Tetragonal CoNiC2 from first principles

This crystal was built from CoNiB2 (P4/mmm; itself made from NiAl by substitution) by replacing B by C.

LDA: plane-wave DFT (GPAW), gave the structure
MACE-MPA-0: machine-learned potential, relaxed for itself
r2SCAN: meta-GGA DFT (our DFT code), at the LDA geometry
PBEsol: all-electron DFT (FLEUR), at the LDA geometry

Computing times, on virtual CPUs of a shared Intel Xeon (Granite Rapids) server
Method | k-points | One run
LDA (GPAW) | 17×17×8 | 2.5 min on 4 CPUs
PBEsol (FLEUR) | 17×17×8 | not given
r2SCAN (our DFT code) | 17×17×8 | not given
MACE-MPA-0 | n/a | under 1 s on 1 CPU
One run is the wall time to compute the 4-atom cell from scratch, at fixed geometry with those k-points, plus any analysis of its bands, orbitals and charges, which differs between methods.

A machine-learned potential finds that this structure, once disturbed, distorts and gains at least 713 meV per atom. The density of states is a broadened average over interpolated bands, and can be 20% or more from the value at the Fermi level itself. The formation energy's elemental references include diamond-cubic C. The Fermi velocity is from interpolated bands, which at times puts it 10 to 20% too low. The spins were started parallel, and another order may lie lower.

Property | LDA | MACE-MPA-0 | r2SCAN | PBEsol
Formation energy (eV/atom) | 1.258 | 1.279 | n/a | n/a
Spin moment per atom (μB) | 0.20 | n/a | 0.29 | 0.22
Volume per atom (Å³) | 7.46 | 7.77 | n/a | n/a
Density of states at E_F (states/eV per atom) | 0.75 | n/a | 0.49 | 0.69
Mean Fermi velocity (10⁵ m/s) | 3.8 | n/a | 5.4 | 4.1

It has no band gap in LDA, and the states at the Fermi level are mainly Co d and Ni d.

At 0 K, MACE-MPA-0 finds it unstable, with imaginary vibration at the zone centre (down to 249i cm⁻¹). In LDA it is unstable against its elements.

The crystal is tetragonal (P4/mmm). Its primitive cell in fractional coordinates:
a, b, c = 2.455, 2.455, 4.953 Å; α, β, γ = 90°, 90°, 90°
C 0.5 0.5 0.2415
C 0.5 0.5 0.7585
Co 0 0 0
Ni 0 0 0.5